Relaxed structures: Mg10LaPd2

In Mg10LaPd2, one La atom in 4 was replaced by Ca or Ba. All runs used one cell of 52 atoms, in which the atoms and the lattice relaxed.

Mg10LaPd2 (Fmmm), relaxed in r2SCAN:
{"group": "Fmmm", "cell": {"a": 5.724, "b": 13.727, "c": 14.495}, "sites": [["La", "4a", 0, 0, 0], ["Mg", "8e", 0.25, 0.25, 0], ["Mg", "16m", 0, 0.1035, 0.3812], ["Mg", "16m", 0, 0.16, 0.1817], ["Pd", "8d", 0.25, 0, 0.25]]}

Mg10LaPd2 (Fmmm), relaxed in PBEsol:
{"group": "Fmmm", "cell": {"a": 5.694, "b": 13.708, "c": 14.348}, "sites": [["La", "4a", 0, 0, 0], ["Mg", "8e", 0.25, 0.25, 0], ["Mg", "16m", 0, 0.1028, 0.3825], ["Mg", "16m", 0, 0.1591, 0.1813], ["Pd", "8d", 0.25, 0, 0.25]]}

Ca substituting for La in Mg10LaPd2 (Fmmm), 1 in 4, relaxed in r2SCAN:
{"group": "Immm", "cell": {"a": 11.479, "b": 13.746, "c": 14.425}, "sites": [["Ca", "2a", 0, 0, 0], ["La", "2b", 0, 0.5, 0.5], ["La", "4f", 0.2499, 0.5, 0], ["Mg", "8l", 0, 0.1034, 0.3821], ["Mg", "8l", 0, 0.1584, 0.1812], ["Mg", "8l", 0, 0.3395, 0.3182], ["Mg", "8l", 0, 0.3968, 0.1186], ["Mg", "8n", 0.1249, 0.2501, 0.5], ["Mg", "8n", 0.1255, 0.2513, 0], ["Mg", "16o", 0.2491, 0.3965, 0.3816], ["Mg", "16o", 0.2499, 0.3399, 0.1817], ["Pd", "8m", 0.1247, 0.5, 0.2507], ["Pd", "8m", 0.1251, 0, 0.25]]}

Ca substituting for La in Mg10LaPd2 (Fmmm), 1 in 4, relaxed in PBEsol:
{"group": "Immm", "cell": {"a": 11.417, "b": 13.724, "c": 14.295}, "sites": [["Ca", "2a", 0, 0, 0], ["La", "2b", 0, 0.5, 0.5], ["La", "4f", 0.2499, 0, 0.5], ["Mg", "8l", 0, 0.1027, 0.3831], ["Mg", "8l", 0, 0.1579, 0.1808], ["Mg", "8l", 0, 0.3405, 0.3186], ["Mg", "8l", 0, 0.3975, 0.1175], ["Mg", "8n", 0.1247, 0.25, 0.5], ["Mg", "8n", 0.1257, 0.2517, 0], ["Mg", "16o", 0.2489, 0.397, 0.3827], ["Mg", "16o", 0.25, 0.341, 0.1813], ["Pd", "8m", 0.1247, 0.5, 0.2507], ["Pd", "8m", 0.1251, 0, 0.2499]]}

Ba substituting for La in Mg10LaPd2 (Fmmm), 1 in 4, relaxed in r2SCAN:
{"group": "Immm", "cell": {"a": 11.482, "b": 13.72, "c": 14.627}, "sites": [["Ba", "2a", 0, 0, 0], ["La", "2b", 0, 0.5, 0.5], ["La", "4f", 0.2485, 0, 0.5], ["Mg", "8l", 0, 0.104, 0.3821], ["Mg", "8l", 0, 0.162, 0.185], ["Mg", "8l", 0, 0.3418, 0.3181], ["Mg", "8l", 0, 0.3963, 0.1188], ["Mg", "8n", 0.1248, 0.2516, 0.5], ["Mg", "8n", 0.1265, 0.2528, 0], ["Mg", "16o", 0.2476, 0.3951, 0.3776], ["Mg", "16o", 0.2497, 0.1603, 0.3197], ["Pd", "8m", 0.1251, 0, 0.2519], ["Pd", "8m", 0.1252, 0.5, 0.248]]}

Ba substituting for La in Mg10LaPd2 (Fmmm), 1 in 4, relaxed in PBEsol:
{"group": "Immm", "cell": {"a": 11.421, "b": 13.7, "c": 14.477}, "sites": [["Ba", "2a", 0, 0, 0], ["La", "2b", 0, 0.5, 0.5], ["La", "4f", 0.2486, 0, 0.5], ["Mg", "8l", 0, 0.1032, 0.3835], ["Mg", "8l", 0, 0.1608, 0.1846], ["Mg", "8l", 0, 0.3427, 0.3183], ["Mg", "8l", 0, 0.397, 0.1174], ["Mg", "8n", 0.1247, 0.2517, 0.5], ["Mg", "8n", 0.1264, 0.2524, 0], ["Mg", "16o", 0.2477, 0.3959, 0.3789], ["Mg", "16o", 0.2497, 0.1594, 0.3201], ["Pd", "8m", 0.1252, 0, 0.2522], ["Pd", "8m", 0.1252, 0.5, 0.2478]]}
